Crystal record: Co6HfTi2Si6 (Fmmm)

This crystal was built from Co6HfZr2Si6 (Fmmm; itself made from Co2ZrSi2 by substitution) by replacing Zr by Ti.

Method
The geometry is from r2SCAN (our DFT code, 500 eV cutoff) under symmetry constraints. Single-point runs followed with the hybrid HSE06 (our DFT code). Values from PBEsol (our DFT code) and the machine-learned potential SevenNet-0 follow a separate relaxation.

Computing times, on virtual CPUs of a shared AMD EPYC server
Method | k-points | One run
r2SCAN (our DFT code) | 7×7×7 | 3.1 min on 1 CPU
r2SCAN (GPAW) | 7×7×7 | not given
PBEsol (our DFT code) | 7×7×7 | 1.9 min on 1 CPU
r2SCAN+rVV10 (our DFT code) | 7×7×7 | 79 s on 2 CPUs
HSE06 (our DFT code) | 7×7×7 | 2.1 min on 16 CPUs
SevenNet-0 | n/a | under 1 s on 1 CPU
One run is the wall time to compute the 15-atom cell from scratch, at fixed geometry with those k-points, plus any analysis of its bands, orbitals and charges, which differs between methods.

The properties listed below are for a state with no moment on Co. HSE06 tends to make a metal's bands too wide and its moments too large, so a GGA is often nearer to measurement. The density of states is a broadened average over interpolated bands, and can be 20% or more from the value at the Fermi level itself.

Structure
data_Co6HfTi2Si6
_symmetry_space_group_name_H-M 'Fmmm'
_symmetry_Int_Tables_number 69
_cell_length_a 5.166
_cell_length_b 9.552
_cell_length_c 15.489
_cell_angle_alpha 90
_cell_angle_beta 90
_cell_angle_gamma 90
loop_
_atom_site_label
_atom_site_fract_x
_atom_site_fract_y
_atom_site_fract_z
Si1 0 0.3788 0
Si2 0 0.1201 0.1682
Co1 0.25 0.25 0.0841
Co2 0.25 0.25 0.25
Ti1 0 0 0.3348
Hf1 0 0 0

Properties
Property | Method and value
Formation energy (eV/atom) | r2SCAN gives −0.605, PBEsol gives −0.739, SevenNet-0 gives −0.703
Volume per atom (Å³) | r2SCAN gives 12.74, PBEsol gives 12.64, SevenNet-0 gives 13.02
Density of states within 0.4 eV of E_F (states/eV per atom) | r2SCAN gives 0.52, HSE06 gives 0.33, PBEsol gives 0.60

It has no band gap in r2SCAN, and the states at the Fermi level are mainly Co d and Ti d. It has none in HSE06 either.

Stability
At 0 K, SevenNet-0 finds almost no stiffness against one strain.